Relaxed structures: GeO2

Films of GeO2 with (0001) faces were cut to different thicknesses. Each has the bulk's composition, and bare surfaces. The in-plane lattice was held at the bulk's, and all atoms relaxed.

The (0001) surface of GeO2 (P3121), 5.6 Å film, relaxed in LDA (GPAW):
9
Lattice="4.8767 0 0 -2.4384 4.2234 0 0 0 17.6828" pbc="T T F"
O 3.27 0.081 6.639
Ge 3.893 1.396 7.418
O 0.726 1.707 7.508
O 3.161 2.794 8.274
Ge 1.49 2.58 8.841
O 0.839 4.135 9.409
O 1.116 1.482 10.174
Ge -0.738 4.07 10.265
O -1.565 2.873 11.044
